Computed properties of ZrRh8Sb2 (Immm)

The starting structure is a calculated one from the Alexandria database (agm005950330).

How was it computed?
Our DFT code relaxed the cell in r2SCAN, with our DFT code's soft PAW datasets, plane waves to 500 eV, Gaussian smearing of 0.1 eV. That geometry also served for the hybrid HSE06 (our DFT code). A copy was also relaxed with PBEsol (our DFT code).

Computing times, on virtual CPUs of a shared AMD EPYC server
Method | k-points | One run
r2SCAN (our DFT code) | 9×9×9 | 87 s on 2 CPUs
r2SCAN (VASP) | 9×9×9 | not given
PBEsol (our DFT code) | 9×9×9 | 1.9 min on 1 CPU
r2SCAN+SOC (our DFT code) | 9×9×9 | 1.9 min on 6 CPUs
HSE06 (our DFT code) | 9×9×9 | 1.7 min on 16 CPUs
HSEsol (our DFT code) | 9×9×9 | 1.8 min on 16 CPUs
One run is the wall time to compute the 11-atom cell from scratch, at fixed geometry with those k-points, plus any analysis of its bands, orbitals and charges, which differs between methods.

HSE06 tends to make a metal's bands too wide and its moments too large, so a GGA is often nearer to measurement. The density of states is a broadened average over interpolated bands, and can be 20% or more from the value at the Fermi level itself.

Where are the atoms?
The crystal is orthorhombic (Immm). Its primitive cell in JSON:
{"lattice_angstrom": [[-4.0283, 0.0, 0.0], [0.0, 7.1675, 0.0], [2.0141, -3.5837, -6.1138]], "species": ["Zr", "Rh", "Rh", "Rh", "Rh", "Rh", "Rh", "Rh", "Rh", "Sb", "Sb"], "fractional": [[0.0, 0.0, 0.0], [0.5, 0.7241, 0.0], [0.5, 0.2759, 0.0], [0.3483, 0.8483, 0.6965], [0.6517, 0.1517, 0.3035], [0.8315, 0.092, 0.663], [0.1685, 0.908, 0.337], [0.8315, 0.5709, 0.663], [0.1685, 0.4291, 0.337], [0.6727, 0.6727, 0.3454], [0.3273, 0.3273, 0.6546]]}

What is known of its stability?
At 0 K, PBEsol finds no imaginary vibration at the zone centre.

What does the calculation predict?
Formation energy (eV/atom): r2SCAN gives −0.414, PBEsol gives −0.369
Volume per atom (Å³): r2SCAN gives 16.05, PBEsol gives 15.77
Bulk modulus (GPa): PBEsol gives 203
Density of states within 0.4 eV of E_F (states/eV per atom): r2SCAN gives 0.75, HSE06 gives 0.52, PBEsol gives 0.80

It has no band gap in r2SCAN, and the states at the Fermi level are mainly Rh d. It has none in HSE06 or HSEsol either.